Relaxed structures: Mg3S2Se

In Mg3S2Se, one S atom in 8 (site 2 of 2) was replaced by P, Br or Bi. All runs used one cell of 24 atoms, in which the atoms and the lattice relaxed.

P substituting for S (site 2 of 2) in Mg3S2Se (P3m1), 1 in 8, spin-polarized, relaxed in r2SCAN (VASP):
{"group": "P3m1", "cell": {"a": 8.129, "c": 10.061}, "sites": [["Mg", "1a", 0, 0, 0.6752], ["Mg", "1b", "1/3", "2/3", 0.3435], ["Mg", "1c", "2/3", "1/3", 0.9845], ["Mg", "3d", 0.0006, 0.5003, 0.6662], ["Mg", "3d", 0.1678, 0.3357, 0.9911], ["Mg", "3d", 0.3396, 0.1698, 0.3375], ["P", "1a", 0, 0, 0.4264], ["S", "1c", "2/3", "1/3", 0.7417], ["S", "3d", 0.0005, 0.5003, 0.4214], ["S", "3d", 0.1684, 0.3368, 0.7481], ["Se", "1b", "1/3", "2/3", 0.089], ["Se", "3d", 0.3353, 0.1677, 0.0823]]}

P substituting for S (site 2 of 2) in Mg3S2Se (P3m1), 1 in 8, spin-polarized, relaxed in PBEsol (VASP):
{"group": "P3m1", "cell": {"a": 8.116, "c": 10.065}, "sites": [["Mg", "1a", 0, 0, 0.6752], ["Mg", "1b", "1/3", "2/3", 0.3439], ["Mg", "1c", "2/3", "1/3", 0.9836], ["Mg", "3d", 0.0007, 0.5003, 0.666], ["Mg", "3d", 0.1679, 0.3358, 0.9905], ["Mg", "3d", 0.339, 0.1695, 0.3379], ["P", "1a", 0, 0, 0.4267], ["S", "1c", "2/3", "1/3", 0.7411], ["S", "3d", 0.0006, 0.5003, 0.4217], ["S", "3d", 0.1684, 0.3368, 0.7479], ["Se", "1b", "1/3", "2/3", 0.0895], ["Se", "3d", 0.3354, 0.1677, 0.0828]]}

Br substituting for S (site 2 of 2) in Mg3S2Se (P3m1), 1 in 8, relaxed in r2SCAN (VASP):
{"group": "P3m1", "cell": {"a": 8.201, "c": 10.038}, "sites": [["Br", "1a", 0, 0, 0.4174], ["Mg", "1a", 0, 0, 0.6856], ["Mg", "1b", "1/3", "2/3", 0.3451], ["Mg", "1c", "2/3", "1/3", 0.9942], ["Mg", "3d", 0.0002, 0.5001, 0.6709], ["Mg", "3d", 0.1675, 0.335, 0.9897], ["Mg", "3d", 0.3929, 0.1965, 0.3283], ["S", "1c", "2/3", "1/3", 0.7466], ["S", "3d", 0.0087, 0.5044, 0.4277], ["S", "3d", 0.1672, 0.3344, 0.7455], ["Se", "1b", "1/3", "2/3", 0.0868], ["Se", "3d", 0.3298, 0.1649, 0.0794]]}

Br substituting for S (site 2 of 2) in Mg3S2Se (P3m1), 1 in 8, relaxed in PBEsol (VASP):
{"group": "P3m1", "cell": {"a": 8.2, "c": 10.036}, "sites": [["Br", "1a", 0, 0, 0.4183], ["Mg", "1a", 0, 0, 0.6911], ["Mg", "1b", "1/3", "2/3", 0.3451], ["Mg", "1c", "2/3", "1/3", 0.9929], ["Mg", "3d", 0.0004, 0.5002, 0.6703], ["Mg", "3d", 0.1673, 0.3346, 0.9887], ["Mg", "3d", 0.3866, 0.1933, 0.3298], ["S", "1c", "2/3", "1/3", 0.7458], ["S", "3d", 0.0075, 0.5038, 0.4267], ["S", "3d", 0.1678, 0.3355, 0.7445], ["Se", "1b", "1/3", "2/3", 0.0867], ["Se", "3d", 0.3304, 0.1652, 0.08]]}

Bi substituting for S (site 2 of 2) in Mg3S2Se (P3m1), 1 in 8, spin-polarized, relaxed in r2SCAN (VASP):
{"group": "P3m1", "cell": {"a": 8.196, "c": 10.2}, "sites": [["Bi", "1a", 0, 0, 0.4357], ["Mg", "1a", 0, 0, 0.7053], ["Mg", "1b", "1/3", "2/3", 0.3459], ["Mg", "1c", "2/3", "1/3", 0.9737], ["Mg", "3d", 0.0009, 0.5004, 0.6652], ["Mg", "3d", 0.1705, 0.3409, 0.9944], ["Mg", "3d", 0.3611, 0.1805, 0.3261], ["S", "1c", "2/3", "1/3", 0.735], ["S", "3d", 0.0001, 0.5, 0.4209], ["S", "3d", 0.1719, 0.3437, 0.7547], ["Se", "1b", "1/3", "2/3", 0.0956], ["Se", "3d", 0.3396, 0.1698, 0.0748]]}

Bi substituting for S (site 2 of 2) in Mg3S2Se (P3m1), 1 in 8, spin-polarized, relaxed in PBEsol (VASP):
{"group": "P3m1", "cell": {"a": 8.174, "c": 10.216}, "sites": [["Bi", "1a", 0, 0, 0.4384], ["Mg", "1a", 0, 0, 0.7079], ["Mg", "1b", "1/3", "2/3", 0.3468], ["Mg", "1c", "2/3", "1/3", 0.9724], ["Mg", "3d", 0.0008, 0.5004, 0.6646], ["Mg", "3d", 0.1709, 0.3419, 0.9938], ["Mg", "3d", 0.3601, 0.1801, 0.3255], ["S", "1c", "2/3", "1/3", 0.7342], ["S", "3d", 0.0001, 0.5, 0.4212], ["S", "3d", 0.1723, 0.3446, 0.7547], ["Se", "1b", "1/3", "2/3", 0.0972], ["Se", "3d", 0.3395, 0.1698, 0.0746]]}
